Hf3Ti5N8 (R-3m)

The starting structure is that of TiN (Fm-3m), with 3/8 of the Ti replaced by Hf in one ordered arrangement.

We optimised the atoms and lattice with plane-wave r2SCAN in our DFT code, keeping the symmetry. For comparison we relaxed it with the machine-learned potential PET-OMat-S.

Computing times, on virtual CPUs of a shared AMD EPYC server
Method | k-points | One run
r2SCAN (our DFT code) | 11×11×11 | 1.8 min on 8 CPUs
MS1 (VASP) | 11×11×11 | not given
PET-OMat-S | n/a | under 1 s on 1 CPU
One run is the wall time to compute the 16-atom cell from scratch, at fixed geometry with those k-points, plus any analysis of its bands, orbitals and charges, which differs between methods.

The density of states is a broadened average over interpolated bands, and can be 20% or more from the value at the Fermi level itself. The k-mesh alone can make changes of about 3% in the density of states, so its trend here is hardly resolved.

Property | Method and value
Formation energy (eV/atom) | r2SCAN gives −1.890, PET-OMat-S gives −1.766
Bulk modulus (GPa) | PET-OMat-S gives 262
Density of states within 0.4 eV of E_F (states/eV per atom) | r2SCAN gives 0.38

At 0 K, PBEsol in our DFT code finds no imaginary vibration at the zone centre.

The crystal is trigonal (R-3m). Its primitive cell in extended XYZ format, in Å:
16
Lattice="1.5397 2.6668 0 -1.5397 2.6668 0 0 -1.7779 20.0672" pbc="T T T"
N 0 0 18.87
N 0 3.556 16.472
N 0 1.778 14.055
N 0 0 11.395
N 0 3.556 8.673
N 0 1.778 6.012
N 0 0 3.595
N 0 3.556 1.198
Ti 0 0 0
Ti 0 1.778 17.664
Ti 0 0 15.288
Ti 0 3.556 4.779
Ti 0 1.778 2.404
Hf 0 3.556 12.736
Hf 0 1.778 10.034
Hf 0 0 7.331